VCrIr6 (P4/mmm)

The starting structure is a calculated one from the Alexandria database (agm005767424).

Method
We optimised the atoms and lattice with plane-wave r2SCAN in VASP, keeping the symmetry. We then ran LDA+SOC (VASP) on the result. For comparison we relaxed it with PBEsol (VASP) and the machine-learned potential SevenNet-l3i5.

Computing times, on virtual CPUs of a shared Intel Xeon server
Method | k-points | One run
r2SCAN (VASP) | 7×7×10 | not given
PBEsol (VASP) | 7×7×10 | not given
LDA+SOC (VASP) | 7×7×10 | not given
revTPSS (VASP) | 7×7×10 | not given
SevenNet-l3i5 | n/a | under 1 s on 1 CPU
PBEsol+DMFT (w2dynamics) | 10×8×8 | 10 min on 8 CPUs
One run is the wall time to compute the 8-atom cell from scratch, at fixed geometry with those k-points, plus any analysis of its bands, orbitals and charges, which differs between methods. DMFT's k-points and times are for primitive cells, which can have fewer atoms, and one run covers its bands and all the iterations of its loop.

r2SCAN tends to overstate a metal's moments. Optical values are for the mean permittivity over polarisations, from direct transitions, broadened by 0.1 eV or more, and lack excitons, local fields and phonons. They have a k-mesh of their own (10×10×14), which can leave them a few per cent off. Free electrons have Gaussian fillings of 0.2 eV here, and an assumed damping of 0.1 eV. In tests on known metals, the reflectance of orange or red light was typically 5 points off, but up to 30 in coloured ones such as copper and gold. In tests on known crystals, the index and extinction at 193 nm were typically 0.1 off, and at times 0.6. Bulk VCrIr6 was computed with parallel spins. At its relaxed geometry under PBEsol, one antiparallel start ends about 130 meV per magnetic atom higher, and no other order was tried. That test may not hold for r2SCAN, which finds much larger moments.

Structure
The crystal is tetragonal (P4/mmm). Its primitive cell in POSCAR format:
VCrIr6
1.0
5.3947 0 0
0 5.3947 0
0 0 3.8179
V Cr Ir
1 1 6
Direct
0 0 0
0.5 0.5 0
0 0.5 0
0.5 0 0
0.2491 0.2491 0.5
0.7509 0.7509 0.5
0.7509 0.2491 0.5
0.2491 0.7509 0.5

Stability
At 0 K, SevenNet-l3i5 finds no imaginary vibration in a supercell of 64 atoms.

Properties
Property | r2SCAN | PBEsol | LDA+SOC | SevenNet-l3i5
Formation energy (eV/atom) | −0.381 | −0.344 | n/a | −0.359
Spin moment per atom (μB) | 0.22 | 0.17 | 0.16 | n/a
Volume per atom (Å³) | 13.89 | 13.59 | n/a | 14.05
Reflectance at 589 nm (%) | 65.1 | 67.2 | n/a | n/a
Refractive index at 589 nm | 4.70 | 4.50 | n/a | n/a
Extinction coefficient at 193 nm | 2.29 | 2.21 | n/a | n/a

It has no band gap in r2SCAN. Dynamical mean-field theory (PBEsol+DMFT in w2dynamics; U = 4.5 eV and J = 0.7 eV on Cr d; U = 4.9 eV and J = 0.64 eV on V d) describes the paramagnet at 600 K. Such results depend on U and J. The paramagnet is a metal whose quasiparticles are damped, so its mass enhancement is rough. It has a mass enhancement of 1.8 and unscreened d moments of up to 1.3 μB.